Relaxed structures: Zr2TiPdNi3As4

In Zr2TiPdNi3As4, one Pd atom in 4 was replaced by Rh, Ir or Pt. All runs used one cell of 44 atoms, in which the atoms and the lattice relaxed.

Zr2TiPdNi3As4 (Pm), relaxed in r2SCAN:
{"group": "Pm", "cell": {"a": 6.406, "b": 3.795, "c": 7.3, "beta": 90.2}, "sites": [["As", "1a", 0.2238, 0, 0.6804], ["As", "1a", 0.7039, 0, 0.4068], ["As", "1b", 0.2243, 0.5, 0.2081], ["As", "1b", 0.694, 0.5, 0.9514], ["Ni", "1a", 0.0919, 0, 0.3686], ["Ni", "1b", 0.3089, 0.5, 0.874], ["Ni", "1b", 0.8435, 0.5, 0.2526], ["Pd", "1a", 0.6054, 0, 0.7366], ["Ti", "1a", 0.4849, 0, 0.1237], ["Zr", "1a", 0.998, 0, 0.0025], ["Zr", "1b", 0.9312, 0.5, 0.6174]]}

Zr2TiPdNi3As4 (Pm), relaxed in PBEsol:
{"group": "Pm", "cell": {"a": 6.333, "b": 3.766, "c": 7.266, "beta": 90.02}, "sites": [["As", "1a", 0.3001, 0, 0.4094], ["As", "1a", 0.7742, 0, 0.6778], ["As", "1b", 0.3051, 0.5, 0.9515], ["As", "1b", 0.7759, 0.5, 0.2079], ["Ni", "1a", 0.9083, 0, 0.3681], ["Ni", "1b", 0.1601, 0.5, 0.2526], ["Ni", "1b", 0.6888, 0.5, 0.8725], ["Pd", "1a", 0.3944, 0, 0.7392], ["Ti", "1a", 0.5143, 0, 0.1237], ["Zr", "1a", 0.0008, 0, 0.0007], ["Zr", "1b", 0.0684, 0.5, 0.6186]]}

Zr2TiPdNi3As4 (Pm), relaxed in HSE06:
{"group": "Pm", "cell": {"a": 6.378, "b": 3.784, "c": 7.281, "beta": 90.05}, "sites": [["As", "1a", 0.2211, 0, 0.6828], ["As", "1a", 0.7035, 0, 0.4072], ["As", "1b", 0.2251, 0.5, 0.2057], ["As", "1b", 0.6949, 0.5, 0.9505], ["Ni", "1a", 0.0962, 0, 0.3697], ["Ni", "1b", 0.3098, 0.5, 0.8739], ["Ni", "1b", 0.8401, 0.5, 0.2513], ["Pd", "1a", 0.6046, 0, 0.7371], ["Ti", "1a", 0.4864, 0, 0.1241], ["Zr", "1a", 0.9976, 0, 0.0047], ["Zr", "1b", 0.9303, 0.5, 0.615]]}

Zr2TiPdNi3As4 (Pm), relaxed in HISS:
{"group": "Pm", "cell": {"a": 6.363, "b": 3.773, "c": 7.25, "beta": 90.09}, "sites": [["As", "1a", 0.2197, 0, 0.6844], ["As", "1a", 0.7055, 0, 0.4056], ["As", "1b", 0.2255, 0.5, 0.2054], ["As", "1b", 0.694, 0.5, 0.9508], ["Ni", "1a", 0.0981, 0, 0.3705], ["Ni", "1b", 0.3085, 0.5, 0.8749], ["Ni", "1b", 0.8409, 0.5, 0.2506], ["Pd", "1a", 0.6045, 0, 0.7358], ["Ti", "1a", 0.4861, 0, 0.1244], ["Zr", "1a", 0.9968, 0, 0.006], ["Zr", "1b", 0.93, 0.5, 0.6138]]}

Rh substituting for Pd in Zr2TiPdNi3As4 (Pm), 1 in 4, relaxed in r2SCAN:
44
Lattice="6.3906 0 -7.2913 -6.3963 0 -7.2964 -6.3934 7.5852 -0.0025" pbc="T T T"
Ti -3.31 3.793 -13.691
As -4.974 5.686 -13.071
Ni -1.018 1.899 -12.757
Ni 0.583 0 -11.91
As -1.882 0 -11.622
As -1.881 3.793 -11.631
Zr -0.425 1.907 -10.09
Zr -6.859 5.659 -10.075
As -4.938 3.793 -9.642
As -4.969 7.578 -9.635
Pd -2.525 0.02 -9.218
Pd -2.502 3.793 -9.225
Pd -2.525 7.565 -9.218
Ni -4.429 1.9 -8.214
Ni 1.962 1.89 -8.209
Ni -4.429 5.686 -8.214
As 4.428 1.9 -7.665
As -8.359 5.685 -7.67
As -1.962 1.9 -7.64
As -1.962 5.685 -7.64
Zr 6.367 0.002 -7.284
Zr -6.39 3.793 -7.288
Zr -0.016 3.793 -7.289
Zr -6.42 7.584 -7.289
Ti -3.294 0.002 -6.392
Ti -3.289 3.793 -6.383
Ti -3.294 7.583 -6.392
As -4.966 1.893 -5.781
As 1.422 1.899 -5.775
As -4.966 5.692 -5.781
Ni -7.408 5.687 -5.466
Ni -1.025 1.916 -5.44
Ni -1.025 5.669 -5.44
Ni 0.586 0 -4.616
Ni -5.793 3.793 -4.602
Ni 0.566 3.793 -4.605
As -1.879 0 -4.328
As -1.955 3.793 -4.276
Zr -0.462 1.926 -2.778
Zr -6.815 5.678 -2.799
As 1.428 0.007 -2.339
As -4.885 3.793 -2.346
Rh -2.483 3.793 -1.854
Ni -4.429 5.696 -0.917

Rh substituting for Pd in Zr2TiPdNi3As4 (Pm), 1 in 4, relaxed in PBEsol:
44
Lattice="6.3075 0 -7.2487 -6.3392 0 -7.2765 -6.3234 7.524 -0.0139" pbc="T T T"
Ti -3.293 3.762 -13.636
As -4.944 5.641 -13.024
Ni -1.049 1.882 -12.701
Ni 0.552 0 -11.859
As -1.908 3.762 -11.565
As -8.233 7.523 -11.57
Zr -0.437 1.891 -10.037
Zr -6.795 5.616 -10.037
As -4.891 3.762 -9.627
As -4.917 7.518 -9.621
Pd -2.512 0.014 -9.163
Pd -2.495 3.762 -9.17
Pd -2.512 7.51 -9.163
Ni -4.377 1.883 -8.199
Ni 1.942 1.875 -8.178
Ni -4.377 5.641 -8.199
As -1.948 1.884 -7.612
As 4.372 1.887 -7.622
As -8.274 5.637 -7.65
As -1.948 5.64 -7.612
Zr 6.294 0.002 -7.253
Zr -6.326 3.762 -7.279
Zr -0.019 3.762 -7.27
Zr -6.353 7.522 -7.281
Ti -3.265 0.002 -6.371
Ti -3.26 3.762 -6.364
Ti -3.265 7.522 -6.371
As -4.922 1.879 -5.766
As -4.922 5.645 -5.766
As 1.395 1.883 -5.748
Ni -7.357 5.642 -5.453
Ni -1.043 1.9 -5.419
Ni -1.043 5.624 -5.419
Ni 0.568 0 -4.596
Ni -5.742 3.762 -4.598
Ni 0.55 3.762 -4.588
As -1.894 0.001 -4.294
As -1.966 3.762 -4.247
Zr -0.455 1.908 -2.761
Zr -6.745 5.633 -2.789
As -4.829 3.762 -2.365
As 1.422 0.006 -2.344
Rh -2.464 3.762 -1.844
Ni -4.365 5.649 -0.93

Rh substituting for Pd in Zr2TiPdNi3As4 (Pm), 1 in 4, relaxed in HSE06:
44
Lattice="6.349 0 -7.2554 -6.384 0 -7.2862 -6.3665 7.5615 -0.0154" pbc="T T T"
Ti -3.315 3.781 -13.651
As -4.975 5.668 -13.059
Ni -1.064 1.893 -12.73
Ni -5.785 7.559 -11.881
As -1.898 0 -11.585
As -1.897 3.781 -11.592
Zr -0.443 1.902 -10.079
Zr -6.856 5.64 -10.073
As -4.949 3.781 -9.609
As -4.983 7.553 -9.6
Pd -2.54 0.021 -9.187
Pd -2.516 3.781 -9.193
Pd -2.54 7.541 -9.187
Ni -4.419 1.895 -8.199
Ni 1.948 1.881 -8.183
Ni -4.419 5.666 -8.199
As -8.331 5.668 -7.668
As -1.963 1.895 -7.624
As 4.402 1.893 -7.637
As -1.963 5.667 -7.624
Zr -6.379 3.781 -7.267
Zr -0.033 3.781 -7.251
Zr -0.044 0.001 -7.25
Zr -0.044 7.56 -7.25
Ti -3.286 0.004 -6.374
Ti -3.283 3.781 -6.363
Ti -3.286 7.557 -6.374
As -4.955 1.886 -5.791
As 1.409 1.894 -5.773
As -4.955 5.675 -5.791
Ni -7.413 5.668 -5.475
Ni -1.056 1.913 -5.431
Ni -1.056 5.648 -5.431
Ni 0.599 0.002 -4.595
Ni -5.749 3.781 -4.59
Ni 0.579 3.781 -4.583
As -1.881 0 -4.314
As -1.967 3.781 -4.256
Zr -0.472 1.922 -2.787
Zr -6.792 5.659 -2.824
As 1.401 0.009 -2.314
As -4.875 3.781 -2.335
Rh -2.481 3.781 -1.836
Ni -4.401 5.681 -0.928

Ir substituting for Pd in Zr2TiPdNi3As4 (Pm), 1 in 4, relaxed in r2SCAN:
44
Lattice="6.3871 0 -7.2895 -6.4009 0 -7.3016 -6.394 7.5862 -0.006" pbc="T T T"
Ti -3.32 3.793 -13.692
As -4.986 5.684 -13.078
Ni -1.027 1.9 -12.76
Ni 0.577 0.001 -11.918
As -1.886 3.793 -11.635
As -8.279 7.585 -11.629
Zr -0.428 1.906 -10.093
Zr -6.871 5.653 -10.072
As -4.93 3.793 -9.653
As -4.976 7.579 -9.646
Pd -2.533 0.033 -9.22
Pd -2.498 3.793 -9.231
Pd -2.533 7.553 -9.22
Ni -4.438 1.901 -8.222
Ni 1.962 1.89 -8.213
Ni -4.438 5.685 -8.222
As 4.424 1.885 -7.655
As -8.364 5.701 -7.667
As -1.966 1.902 -7.637
As -1.966 5.684 -7.637
Zr -0.029 0 -7.294
Zr 6.365 0 -7.288
Zr -6.388 3.793 -7.298
Zr -0.019 3.793 -7.294
Ti -3.301 0.009 -6.39
Ti -3.3 3.793 -6.393
Ti -3.301 7.577 -6.39
As -4.973 1.895 -5.788
As 1.415 1.902 -5.776
As -4.973 5.692 -5.788
Ni -7.414 5.686 -5.471
Ni -1.031 1.921 -5.435
Ni -1.031 5.666 -5.435
Ni -5.794 3.793 -4.604
Ni 0.553 3.793 -4.599
Ni -5.81 7.585 -4.629
As -1.878 0.001 -4.328
As -1.977 3.793 -4.282
Zr -0.471 1.934 -2.77
Zr -6.816 5.68 -2.803
As -4.875 3.793 -2.361
As 1.425 0.008 -2.345
Ir -2.46 3.793 -1.853
Ni -4.425 5.696 -0.923

Ir substituting for Pd in Zr2TiPdNi3As4 (Pm), 1 in 4, relaxed in PBEsol:
44
Lattice="6.3055 0 -7.2482 -6.3443 0 -7.2823 -6.3249 7.5259 -0.017" pbc="T T T"
Ti -3.302 3.763 -13.64
As -4.954 5.64 -13.032
Ni -1.058 1.883 -12.704
Ni 0.547 0 -11.867
As -1.911 3.763 -11.57
As -8.238 7.523 -11.576
Zr -0.443 1.889 -10.041
Zr -6.807 5.611 -10.037
As -4.885 3.763 -9.638
As -4.924 7.52 -9.632
Pd -2.52 0.023 -9.165
Pd -2.492 3.763 -9.176
Pd -2.52 7.503 -9.165
Ni -4.384 1.884 -8.207
Ni 1.942 1.876 -8.182
Ni -4.384 5.642 -8.207
As -1.951 1.885 -7.611
As 4.371 1.872 -7.612
As -1.951 5.64 -7.611
As -8.279 5.653 -7.646
Zr 6.294 0.001 -7.257
Zr -6.326 3.763 -7.288
Zr -0.023 3.763 -7.274
Zr -6.356 7.525 -7.291
Ti -3.271 0.009 -6.369
Ti -3.271 3.763 -6.376
Ti -3.271 7.517 -6.369
As -4.93 1.88 -5.774
As -4.93 5.646 -5.774
As 1.39 1.886 -5.75
Ni -7.363 5.643 -5.456
Ni -1.047 1.902 -5.418
Ni -1.047 5.624 -5.418
Ni 0.566 0 -4.602
Ni -5.746 3.763 -4.601
Ni 0.539 3.763 -4.584
As -1.893 0.003 -4.294
As -1.983 3.763 -4.26
Zr -0.462 1.915 -2.754
Zr -6.748 5.637 -2.793
As -4.827 3.763 -2.379
As 1.42 0.006 -2.35
Ir -2.446 3.763 -1.847
Ni -4.363 5.65 -0.934

Ir substituting for Pd in Zr2TiPdNi3As4 (Pm), 1 in 4, relaxed in HSE06:
44
Lattice="6.3442 0 -7.2501 -6.3915 0 -7.2914 -6.3678 7.5644 -0.0207" pbc="T T T"
Ti -3.33 3.782 -13.646
As -4.99 5.667 -13.065
Ni -1.08 1.895 -12.733
Ni -5.797 7.563 -11.892
As -1.903 3.782 -11.592
As -8.272 7.563 -11.605
Zr -0.451 1.9 -10.081
Zr -6.871 5.634 -10.07
As -4.943 3.782 -9.62
As -4.994 7.555 -9.611
Pd -2.552 0.032 -9.188
Pd -2.514 3.782 -9.194
Pd -2.552 7.532 -9.188
Ni -4.429 1.897 -8.205
Ni 1.947 1.882 -8.187
Ni -4.429 5.667 -8.205
As -8.337 5.687 -7.668
As -1.969 1.897 -7.619
As 4.399 1.877 -7.626
As -1.969 5.667 -7.619
Zr -0.048 0.004 -7.256
Zr -6.379 3.782 -7.277
Zr -0.039 3.782 -7.254
Zr -0.048 7.56 -7.256
Ti -3.294 0.011 -6.371
Ti -3.294 3.782 -6.369
Ti -3.294 7.553 -6.371
As -4.965 1.888 -5.798
As 1.401 1.898 -5.774
As -4.965 5.677 -5.798
Ni -7.424 5.669 -5.483
Ni -1.065 1.921 -5.426
Ni -1.065 5.644 -5.426
Ni 0.595 0.002 -4.601
Ni -5.752 3.782 -4.593
Ni 0.567 3.782 -4.576
As -1.88 0.002 -4.314
As -1.992 3.782 -4.257
Zr -0.479 1.931 -2.779
Zr -6.795 5.664 -2.831
As -4.868 3.782 -2.352
As 1.398 0.009 -2.319
Ir -2.465 3.782 -1.826
Ni -4.397 5.683 -0.937

Pt substituting for Pd in Zr2TiPdNi3As4 (Pm), 1 in 4, relaxed in r2SCAN:
44
Lattice="6.4098 0 -7.3095 -6.3946 0 -7.2963 -6.4022 7.5904 0.0066" pbc="T T T"
Ti -3.284 3.795 -13.703
As -4.957 5.688 -13.081
Ni -0.991 1.899 -12.757
Ni 0.602 0 -11.92
As -1.881 0 -11.629
As -1.881 3.795 -11.636
Zr -0.425 1.9 -10.095
Zr -6.842 5.686 -10.079
As -4.947 3.795 -9.639
As -4.961 7.589 -9.639
Pd -2.519 0.016 -9.222
Pd -2.506 3.795 -9.229
Pd -2.519 7.574 -9.222
Ni -4.422 1.898 -8.223
Ni 1.99 1.897 -8.228
Ni -4.422 5.693 -8.223
As 4.45 1.881 -7.65
As -1.951 1.9 -7.648
As -8.355 5.71 -7.637
As -1.951 5.69 -7.648
Zr -0.004 0.002 -7.29
Zr -6.404 3.795 -7.285
Zr -0.003 3.795 -7.293
Zr -0.004 7.588 -7.29
Ti -3.293 0.005 -6.39
Ti -3.3 3.795 -6.407
Ti -3.293 7.585 -6.39
As -4.965 1.899 -5.782
As 1.437 1.902 -5.785
As -4.965 5.691 -5.782
Ni -1.002 1.903 -5.449
Ni -7.4 5.692 -5.448
Ni -1.002 5.688 -5.449
Ni 0.594 0 -4.617
Ni -5.806 3.795 -4.602
Ni 0.576 3.795 -4.604
As -1.888 0 -4.326
As -1.916 3.795 -4.336
Zr -0.448 1.904 -2.782
Zr -6.835 5.691 -2.785
As 1.433 0.001 -2.343
As -4.942 3.795 -2.343
Pt -2.486 3.795 -1.921
Ni -4.419 5.694 -0.919

Pt substituting for Pd in Zr2TiPdNi3As4 (Pm), 1 in 4, relaxed in PBEsol:
44
Lattice="6.3248 0 -7.2634 -6.3373 0 -7.2743 -6.3311 7.5341 -0.0055" pbc="T T T"
Ti -3.269 3.767 -13.645
As -4.926 5.647 -13.03
Ni -1.025 1.884 -12.699
Ni 0.571 0 -11.866
As -1.907 0 -11.56
As -1.907 3.767 -11.566
Zr -0.439 1.884 -10.04
Zr -6.78 5.645 -10.038
As 1.421 0 -9.616
As -4.899 3.767 -9.62
Pd -2.507 0.011 -9.163
Pd -2.498 3.767 -9.17
Pd -2.507 7.523 -9.163
Ni -4.371 1.883 -8.204
Ni 1.968 1.883 -8.195
Ni -4.371 5.651 -8.204
As -1.938 1.886 -7.618
As 4.394 1.867 -7.605
As -1.938 5.648 -7.618
As -8.268 5.667 -7.616
Zr -0.008 0.003 -7.268
Zr -6.339 3.767 -7.274
Zr -0.01 3.767 -7.269
Zr -0.008 7.532 -7.268
Ti -3.264 0.006 -6.366
Ti -3.27 3.767 -6.383
Ti -3.264 7.529 -6.366
As -4.921 1.885 -5.765
As 1.411 1.887 -5.756
As -4.921 5.649 -5.765
Ni -1.021 1.886 -5.428
Ni -1.021 5.648 -5.428
Ni -7.35 5.651 -5.435
Ni 0.577 0 -4.597
Ni -5.754 3.767 -4.597
Ni 0.562 3.767 -4.587
As -1.901 0 -4.291
As -1.923 3.767 -4.306
Zr -0.442 1.889 -2.764
Zr -6.764 5.65 -2.777
As -4.889 3.767 -2.358
As 1.427 0 -2.347
Pt -2.47 3.767 -1.899
Ni -4.357 5.651 -0.932

Pt substituting for Pd in Zr2TiPdNi3As4 (Pm), 1 in 4, relaxed in HSE06:
44
Lattice="6.3705 0 -7.2769 -6.379 0 -7.2844 -6.3747 7.5697 -0.0038" pbc="T T T"
Zr -6.396 7.566 -14.536
Ti -3.285 3.785 -13.659
As -4.951 5.673 -13.068
Ni -1.031 1.894 -12.732
Ni 0.606 0 -11.876
As -1.893 0 -11.595
As -1.895 3.785 -11.599
Zr -0.445 1.893 -10.084
Zr -6.834 5.67 -10.077
As -4.956 3.785 -9.602
As -4.973 7.568 -9.601
Pd -2.528 0.016 -9.192
Pd -2.515 3.785 -9.198
Pd -2.528 7.554 -9.192
Ni -4.407 1.893 -8.206
Ni 1.977 1.892 -8.202
Ni -4.407 5.676 -8.206
As -1.948 1.896 -7.634
As 4.426 1.875 -7.629
As -8.323 5.695 -7.636
As -1.948 5.674 -7.634
Zr -0.017 0.004 -7.252
Zr -6.39 3.785 -7.259
Zr -0.017 3.785 -7.254
Ti -3.28 0.006 -6.372
Ti -3.286 3.785 -6.386
Ti -3.28 7.564 -6.372
As -4.948 1.894 -5.791
As 1.428 1.897 -5.784
As -4.948 5.676 -5.791
Ni -7.401 5.676 -5.455
Ni -1.029 1.901 -5.443
Ni -1.029 5.669 -5.443
Ni 0.61 0 -4.595
Ni -5.763 3.785 -4.59
Ni 0.592 3.785 -4.58
As -1.889 0 -4.314
As -1.923 3.785 -4.316
Zr -0.455 1.9 -2.792
Zr -6.816 5.676 -2.808
As 1.406 0.001 -2.316
As -4.941 3.785 -2.33
Pt -2.488 3.785 -1.904
Ni -4.393 5.678 -0.925

Pt substituting for Pd in Zr2TiPdNi3As4 (Pm), 1 in 4, relaxed in HISS:
44
Lattice="6.3556 0 -7.2465 -6.3622 0 -7.2523 -6.3589 7.55 -0.0029" pbc="T T T"
Zr -6.384 7.546 -14.464
Ti -3.275 3.775 -13.594
As -4.935 5.657 -13.016
Ni -1.023 1.89 -12.684
Ni 0.617 0 -11.822
As -1.873 0 -11.555
As -1.877 3.775 -11.558
Zr -0.444 1.888 -10.051
Zr -6.818 5.654 -10.041
As -4.948 3.775 -9.549
As -4.968 7.548 -9.548
Pd -2.522 0.017 -9.162
Pd -2.506 3.775 -9.166
Pd -2.522 7.533 -9.162
Ni -4.403 1.889 -8.163
Ni 1.966 1.886 -8.161
Ni -4.403 5.661 -8.163
As -1.948 1.891 -7.598
As 4.409 1.87 -7.597
As -8.309 5.68 -7.602
As -1.948 5.659 -7.598
Zr -0.022 0.004 -7.212
Zr -6.378 3.775 -7.221
Zr -0.02 3.775 -7.215
Ti -3.276 3.775 -6.353
Ti -3.271 0.006 -6.341
Ti -3.271 7.544 -6.341
As -4.934 1.889 -5.77
As 1.427 1.893 -5.763
As -4.934 5.661 -5.77
Ni -1.022 1.898 -5.423
Ni -7.379 5.66 -5.437
Ni -1.022 5.652 -5.423
Ni 0.621 0 -4.573
Ni -5.736 3.775 -4.565
Ni 0.602 3.775 -4.555
As -1.87 0 -4.306
As -1.908 3.775 -4.302
Zr -0.456 1.896 -2.789
Zr -6.799 5.662 -2.805
As 1.394 0.002 -2.296
As -4.933 3.775 -2.309
Pt -2.481 3.775 -1.9
Ni -4.39 5.664 -0.915
